Tetragonal Y3Ni2Au from first principles

Y3Ni2Au was built from Y3Ni2Cu (P4/mmm) by replacing Cu by Au.

Structure relaxed by r2SCAN in our DFT code. Relaxed separately: the hybrid HSE06 (our DFT code), PBEsol (our DFT code) and the machine-learned potential PET-OMat-S.

Computing times, on virtual CPUs of a shared AMD EPYC server
Method | k-points | One run
r2SCAN (our DFT code) | 11×11×4 | 36 s on 1 CPU
r2SCAN (VASP) | 11×11×4 | not given
PBEsol (our DFT code) | 11×11×4 | 32 s on 1 CPU
SCAN (VASP) | 11×11×4 | not given
TASK (VASP) | 11×11×4 | not given
HSE06 (our DFT code) | 9×9×3 | 31 s on 4 CPUs
PET-OMat-S | n/a | under 1 s on 1 CPU
PBEsol+DMFT (w2dynamics) | 12×12×4 | not given
One run is the wall time to compute the 6-atom cell from scratch, at fixed geometry with those k-points, plus any analysis of its bands, orbitals and charges, which differs between methods. DMFT's k-points and times are for primitive cells, which can have fewer atoms, and one run covers its bands and all the iterations of its loop.

The properties listed below are for a state with no moment on Ni. HSE06 tends to make a metal's bands too wide and its moments too large, so a GGA is often nearer to measurement. The density of states is a broadened average over interpolated bands, and can be 20% or more from the value at the Fermi level itself.

The crystal is tetragonal (P4/mmm). Its primitive cell in extended XYZ format, in Å:
6
Lattice="3.4379 0 0 0 3.4379 0 0 0 10.3951" pbc="T T T"
Ni 1.719 1.719 1.661
Ni 1.719 1.719 8.734
Au 1.719 1.719 5.198
Y 0 0 0
Y 0 0 3.316
Y 0 0 7.079

Property | r2SCAN | HSE06 | PBEsol | PET-OMat-S
Formation energy (eV/atom) | −0.520 | −0.531 | −0.513 | −0.546
Volume per atom (Å³) | 20.48 | 20.57 | 19.84 | 20.62
Bulk modulus (GPa) | n/a | 87 | 94 | 85
Density of states at E_F (states/eV per atom) | 0.70 | 0.53 | 0.73 | n/a
Shear modulus (GPa) | n/a | 33 | 35 | 33
Debye temperature from elasticity (K) | n/a | 249 | 256 | 249
Highest phonon at Γ (cm⁻¹) | 179 | n/a | 180 | 171

It has no band gap in r2SCAN, and the states at the Fermi level are mainly Y d and Ni d. It has none in HSE06 either. Dynamical mean-field theory (PBEsol+DMFT in w2dynamics; U = 8.5 eV and J = 0.93 eV on Ni d) describes the paramagnet at 600 K. Such results depend on U and J. The paramagnet is a Fermi liquid. It has a mass enhancement of 1.1 and no large unscreened d moment.

At 0 K, r2SCAN finds no imaginary vibration at the zone centre.